Computed properties of Y2GaSi2 (Immm)

The starting structure is a calculated one from the Alexandria database (agm002186228).

How was it computed?
The DFT code relaxed the cell in r2SCAN, with the DFT code's soft PAW datasets, plane waves to 500 eV, Gaussian smearing of 0.1 eV. A copy was also relaxed with the hybrid HSE06.

Computing times, on virtual CPUs of a shared AMD EPYC server
Method | k-points | One run
r2SCAN | 10×10×10 | 66 s on 1 CPU
r2SCAN+D3(BJ)-ATM | 10×10×10 | 32 s on 1 CPU
HSE06 | 8×8×8 | 36 s on 4 CPUs
HSE12s | 8×8×8 | 38 s on 4 CPUs
One run is the wall time to compute the 5-atom cell from scratch, at fixed geometry with those k-points, plus any analysis of its bands, orbitals and charges, which differs between methods.

The plasma energy is the unscreened one, from the bands' slopes on the Fermi surface, which was sampled on a fine grid of its own, and not on the k-mesh. It is not the plasmon's energy, which is shifted by transitions between bands. Among metals that have been measured, Drude fits to optical data mostly come within 10% of such values for simple and noble metals. They are up to about 40% lower for transition metals and their compounds, and lower still for strongly correlated ones. The mean over directions is a root mean square. The resistivity is only the part that phonons cause in a perfect, ordered crystal, by the Boltzmann equation with harmonic phonons and no thermal expansion. In tests, half of 74 compounds measured 1.1 to 2 times r2SCAN's value, or 1.2 to 2.1 times PBEsol's, in part from their defects. A quarter measured more, carbides often several times as much, and a few about a third less than was computed. The mean over directions is the inverse of the mean conductivity, and is near a polycrystal's value. HSE06 tends to make a metal's bands too wide and its moments too large, so a GGA is often nearer to measurement.

Where are the atoms?
data_Y2GaSi2
_symmetry_space_group_name_H-M 'Immm'
_symmetry_Int_Tables_number 71
_cell_length_a 4.045
_cell_length_b 5.863
_cell_length_c 8.624
_cell_angle_alpha 90
_cell_angle_beta 90
_cell_angle_gamma 90
loop_
_atom_site_label
_atom_site_fract_x
_atom_site_fract_y
_atom_site_fract_z
Si1 0 0.2961 0
Ga1 0.5 0 0
Y1 0 0 0.2845

What does the calculation predict?
Method | Formation energy (eV/atom) | Volume per atom (Å³) | Resistivity from phonons at 300 K (mean over directions), in μΩ cm | Drude plasma energy (mean over directions), in eV
r2SCAN | −0.766 | 20.45 | 27.1 | 4.38
HSE06 | −0.786 | 20.33 | n/a | n/a

It has no band gap in r2SCAN. It has none in HSE06 or HSE12s either.

What is known of its stability?
At 0 K, r2SCAN finds no imaginary vibration in a supercell of 320 atoms.